Relaxed structures: UCu2P2O10

In UCu2P2O10, every Cu atom was replaced by Ni, Zn or Cd. Each began in the structure of UCu2P2O10, and the atoms and the lattice relaxed within its symmetry.

UCu2P2O10 (C2/m), spin-polarized, relaxed in PBEsol+U:
{"group": "C2/m", "cell": {"a": 14.129, "b": 5.785, "c": 5.055, "beta": 107.38}, "sites": [["Cu", "4f", 0.25, 0.25, 0.5], ["O", "4i", 0.0913, 0, 0.3356], ["O", "4i", 0.2171, 0.5, 0.7207], ["O", "4i", 0.2209, 0.5, 0.2256], ["O", "8j", 0.0883, 0.2807, 0.8674], ["P", "4i", 0.1502, 0.5, 0.9187], ["U", "2a", 0, 0, 0]]}

UCu2P2O10 (C2/m), spin-polarized, relaxed in HSE06:
{"group": "C2/m", "cell": {"a": 14.19, "b": 5.791, "c": 5.037, "beta": 105.9}, "sites": [["Cu", "4f", 0.25, 0.25, 0.5], ["O", "4i", 0.0857, 0, 0.3311], ["O", "4i", 0.2182, 0.5, 0.7249], ["O", "4i", 0.22, 0.5, 0.2275], ["O", "8j", 0.0908, 0.2824, 0.8776], ["P", "4i", 0.1516, 0.5, 0.9252], ["U", "2a", 0, 0, 0]]}

UCu2P2O10 (C2/m), spin-polarized, relaxed in HISS:
{"group": "C2/m", "cell": {"a": 14.126, "b": 5.774, "c": 5.015, "beta": 105.99}, "sites": [["Cu", "4f", 0.25, 0.25, 0.5], ["O", "4i", 0.085, 0, 0.33], ["O", "4i", 0.2189, 0.5, 0.7255], ["O", "4i", 0.2206, 0.5, 0.2277], ["O", "8j", 0.0917, 0.2831, 0.8785], ["P", "4i", 0.1525, 0.5, 0.9255], ["U", "2a", 0, 0, 0]]}

UNi2P2O10 (started in P-1), spin-polarized, relaxed in r2SCAN:
{"group": "C2/m", "cell": {"a": 13.713, "b": 5.609, "c": 5.106, "beta": 109.27}, "sites": [["Ni", "4e", 0.25, 0.25, 0], ["O", "4i", 0.1284, 0, 0.9334], ["O", "4i", 0.1811, 0.5, 0.7112], ["O", "4i", 0.2137, 0.5, 0.2477], ["O", "8j", 0.0636, 0.2775, 0.3082], ["P", "4i", 0.1321, 0.5, 0.3947], ["U", "2a", 0, 0, 0]]}

UNi2P2O10 (started in P-1), spin-polarized, relaxed in HSE06:
{"group": "C2/m", "cell": {"a": 13.834, "b": 5.655, "c": 5.118, "beta": 110.11}, "sites": [["Ni", "4e", 0.25, 0.25, 0], ["O", "4i", 0.121, 0, 0.9225], ["O", "4i", 0.1886, 0.5, 0.7043], ["O", "4i", 0.2126, 0.5, 0.2345], ["O", "8j", 0.0669, 0.2788, 0.3056], ["P", "4i", 0.1343, 0.5, 0.3881], ["U", "2a", 0, 0, 0]]}

UNi2P2O10 (started in P-1), spin-polarized, relaxed in HISS:
{"group": "C2/m", "cell": {"a": 13.808, "b": 5.655, "c": 5.094, "beta": 110.17}, "sites": [["Ni", "4e", 0.25, 0.25, 0], ["O", "4i", 0.118, 0, 0.9177], ["O", "4i", 0.1916, 0.5, 0.7042], ["O", "4i", 0.2129, 0.5, 0.2323], ["O", "8j", 0.0689, 0.2798, 0.3072], ["P", "4i", 0.1356, 0.5, 0.3885], ["U", "2a", 0, 0, 0]]}

UZn2P2O10 (C2/m), relaxed in r2SCAN:
{"group": "C2/m", "cell": {"a": 13.973, "b": 5.698, "c": 5.134, "beta": 110.34}, "sites": [["O", "4i", 0.1207, 0, 0.9188], ["O", "4i", 0.1873, 0.5, 0.7052], ["O", "4i", 0.2134, 0.5, 0.2404], ["O", "8j", 0.0673, 0.2799, 0.3045], ["P", "4i", 0.1344, 0.5, 0.3883], ["U", "2a", 0, 0, 0], ["Zn", "4e", 0.25, 0.25, 0]]}

UZn2P2O10 (C2/m), relaxed in HSE06:
{"group": "C2/m", "cell": {"a": 14.145, "b": 5.75, "c": 5.142, "beta": 111.18}, "sites": [["O", "4i", 0.1117, 0, 0.3195], ["O", "4i", 0.196, 0.5, 0.6931], ["O", "4i", 0.213, 0.5, 0.1997], ["O", "8j", 0.0723, 0.2815, 0.8428], ["P", "4i", 0.1378, 0.5, 0.8941], ["U", "2a", 0, 0, 0], ["Zn", "4f", 0.25, 0.25, 0.5]]}

UZn2P2O10 (C2/m), relaxed in HISS:
{"group": "C2/m", "cell": {"a": 14.086, "b": 5.744, "c": 5.113, "beta": 110.9}, "sites": [["O", "4i", 0.1086, 0, 0.3191], ["O", "4i", 0.1995, 0.5, 0.6991], ["O", "4i", 0.2137, 0.5, 0.2033], ["O", "8j", 0.0747, 0.2824, 0.8459], ["P", "4i", 0.1396, 0.5, 0.8971], ["U", "2a", 0, 0, 0], ["Zn", "4f", 0.25, 0.25, 0.5]]}

UCd2P2O10 (C2/m), relaxed in PBEsol+U:
{"group": "C2/m", "cell": {"a": 14.318, "b": 5.995, "c": 5.373, "beta": 110.85}, "sites": [["Cd", "4f", 0.25, 0.25, 0.5], ["O", "4i", 0.111, 0, 0.311], ["O", "4i", 0.1791, 0.5, 0.6762], ["O", "4i", 0.2123, 0.5, 0.1733], ["O", "8j", 0.0669, 0.2855, 0.8537], ["P", "4i", 0.1304, 0.5, 0.8909], ["U", "2a", 0, 0, 0]]}

UCd2P2O10 (C2/m), relaxed in r2SCAN:
{"group": "C2/m", "cell": {"a": 14.336, "b": 5.987, "c": 5.369, "beta": 111.08}, "sites": [["Cd", "4f", 0.25, 0.25, 0.5], ["O", "4i", 0.1139, 0, 0.3093], ["O", "4i", 0.175, 0.5, 0.6694], ["O", "4i", 0.211, 0.5, 0.1663], ["O", "8j", 0.0651, 0.2863, 0.8514], ["P", "4i", 0.1288, 0.5, 0.8863], ["U", "2a", 0, 0, 0]]}

UCd2P2O10 (C2/m), relaxed in HSE06:
{"group": "C2/m", "cell": {"a": 14.298, "b": 6.01, "c": 5.396, "beta": 110.01}, "sites": [["Cd", "4f", 0.25, 0.25, 0.5], ["O", "4i", 0.107, 0, 0.3035], ["O", "4i", 0.184, 0.5, 0.6928], ["O", "4i", 0.209, 0.5, 0.1784], ["O", "8j", 0.0685, 0.287, 0.8588], ["P", "4i", 0.1314, 0.5, 0.8974], ["U", "2a", 0, 0, 0]]}

UCd2P2O10 (C2/m), relaxed in HISS:
{"group": "C2/m", "cell": {"a": 14.204, "b": 6.007, "c": 5.377, "beta": 109.85}, "sites": [["Cd", "4f", 0.25, 0.25, 0.5], ["O", "4i", 0.1049, 0, 0.302], ["O", "4i", 0.1875, 0.5, 0.6999], ["O", "4i", 0.2087, 0.5, 0.182], ["O", "8j", 0.0699, 0.2881, 0.8602], ["P", "4i", 0.1325, 0.5, 0.8998], ["U", "2a", 0, 0, 0]]}
